Relaxed structures: Mg2Pt2Ga

In Mg2Pt2Ga, every Mg atom was replaced by Li, Ag or Hg. Each began in the structure of Mg2Pt2Ga, and the atoms and the lattice relaxed within its symmetry.

Mg2Pt2Ga (Immm), relaxed in PBEsol (VASP):
{"group": "Immm", "cell": {"a": 4.062, "b": 5.487, "c": 7.704}, "sites": [["Ga", "2b", 0, 0.5, 0.5], ["Mg", "4i", 0, 0, 0.3071], ["Pt", "4g", 0, 0.2605, 0]]}

Li2Pt2Ga (Immm), unstable to distortion according to a learned potential, relaxed in PBEsol (VASP):
{"group": "Immm", "cell": {"a": 3.907, "b": 5.525, "c": 7.123}, "sites": [["Ga", "2b", 0, 0.5, 0.5], ["Li", "4i", 0, 0, 0.3044], ["Pt", "4g", 0, 0.2686, 0]]}

Ag2Pt2Ga (Immm), relaxed in PBEsol (VASP):
{"group": "Immm", "cell": {"a": 3.902, "b": 5.605, "c": 7.746}, "sites": [["Ag", "4i", 0, 0, 0.3042], ["Ga", "2b", 0, 0.5, 0.5], ["Pt", "4g", 0, 0.2641, 0]]}

Hg2Pt2Ga (Immm), relaxed in PBEsol (VASP):
{"group": "Immm", "cell": {"a": 4.015, "b": 5.551, "c": 8.235}, "sites": [["Ga", "2b", 0, 0.5, 0.5], ["Hg", "4i", 0, 0, 0.3011], ["Pt", "4g", 0, 0.2601, 0]]}

Ag2Pt2Ga (Immm), held on the lattice of Mg2Pt2Ga, relaxed in r2SCAN (VASP):
{"group": "Immm", "cell": {"a": 4.068, "b": 5.514, "c": 7.695}, "sites": [["Ag", "4i", 0, 0, 0.3104], ["Ga", "2b", 0, 0.5, 0.5], ["Pt", "4g", 0, 0.2599, 0]]}

Ag2Pt2Ga (Immm), held on the lattice of Mg2Pt2Ga, relaxed in PBEsol (VASP):
{"group": "Immm", "cell": {"a": 4.062, "b": 5.487, "c": 7.704}, "sites": [["Ag", "4i", 0, 0, 0.3101], ["Ga", "2b", 0, 0.5, 0.5], ["Pt", "4g", 0, 0.2605, 0]]}
